Computed properties of Hf2AuAg (Pmma)

This crystal was modelled from Zr2AuAg (Pmma) by replacing Zr by Hf.

Method
r2SCAN: meta-GGA DFT (VASP), gave the structure
PBEsol: plane-wave DFT (VASP), relaxed for itself
PET-OMAD-S: machine-learned potential, relaxed for itself

Computing times, on virtual CPUs of a shared AMD EPYC server
Method | k-points | One run
r2SCAN (VASP) | 8×8×6 | not given
r2SCAN (GPAW) | 8×8×6 | 6.3 min on 8 CPUs
PBEsol (VASP) | 8×8×6 | not given
PET-OMAD-S | n/a | under 1 s on 1 CPU
One run is the wall time to compute the 8-atom cell from scratch, at fixed geometry with those k-points, plus any analysis of its bands, orbitals and charges, which differs between methods.

The density of states is a broadened average over interpolated bands, and can be 20% or more from the value at the Fermi level itself.

Structure
The crystal is orthorhombic (Pmma). Its primitive cell in JSON:
{"lattice_angstrom": [[4.8781, 0.0, 0.0], [0.0, 4.876, 0.0], [0.0, 0.0, 6.4473]], "species": ["Hf", "Hf", "Hf", "Hf", "Ag", "Ag", "Au", "Au"], "fractional": [[0.25, 0.0, 0.1414], [0.75, 0.0, 0.8586], [0.25, 0.5, 0.8516], [0.75, 0.5, 0.1484], [0.25, 0.0, 0.6154], [0.75, 0.0, 0.3846], [0.25, 0.5, 0.3724], [0.75, 0.5, 0.6276]]}

Properties
Method | Formation energy (eV/atom) | Volume per atom (Å³) | Bulk modulus (GPa) | Density of states at E_F (states/eV per atom)
r2SCAN | −0.368 | 19.17 | n/a | 0.48
PBEsol | −0.376 | 18.72 | n/a | 0.50
PET-OMAD-S | −0.376 | 18.80 | 135 | n/a

It has no band gap in r2SCAN.

Stability
At 0 K, PET-OMAD-S finds no imaginary vibration in a supercell of 64 atoms.